Relaxed structures: Co

In pure Co, every Co atom was replaced by Ni or Ir. Each began in the structure of Co, and the atoms and the lattice relaxed within its symmetry.

Co (P63/mmc), spin-polarized, relaxed in revPBE (SIESTA):
{"group": "P6_3/mmc", "cell": {"a": 2.512, "c": 4.058}, "sites": [["Co", "2c", "1/3", "2/3", 0.25]]}

Ni (P63/mmc), spin-polarized, relaxed in revPBE (SIESTA):
{"group": "P6_3/mmc", "cell": {"a": 2.498, "c": 4.083}, "sites": [["Ni", "2c", "1/3", "2/3", 0.25]]}

Ir (P63/mmc), relaxed in revPBE (SIESTA):
{"group": "P6_3/mmc", "cell": {"a": 2.758, "c": 4.464}, "sites": [["Ir", "2c", "1/3", "2/3", 0.25]]}
